Relaxed structures: WSeTe

In a sheet of WSeTe, every W atom was replaced by Ti, Zr, Sn or Hf. Each began in the structure of WSeTe, and the atoms and the in-plane lattice relaxed within its symmetry.

A sheet of ZrSeTe, relaxed in PBEsol:
3
Lattice="3.7466 0 0 -1.8733 3.2446 0 0 0 16.5933" pbc="T T F"
Se 1.873 1.082 6.559
Zr 0 2.163 8.118
Te 1.873 1.082 10.085

A sheet of HfSeTe, relaxed in PBEsol:
3
Lattice="3.7208 0 0 -1.8604 3.2223 0 0 0 16.5799" pbc="T T F"
Se 1.86 1.074 6.557
Hf 0 2.148 8.12
Te 1.86 1.074 10.065

A sheet of HfSeTe, held on the lattice of WSeTe, relaxed in PBEsol:
3
Lattice="3.3813 0 0 -1.6907 2.9283 0 0 0 16.5084" pbc="T T F"
Se 1.691 0.976 6.368
Hf 0 1.952 8.059
Te 1.691 0.976 10.206
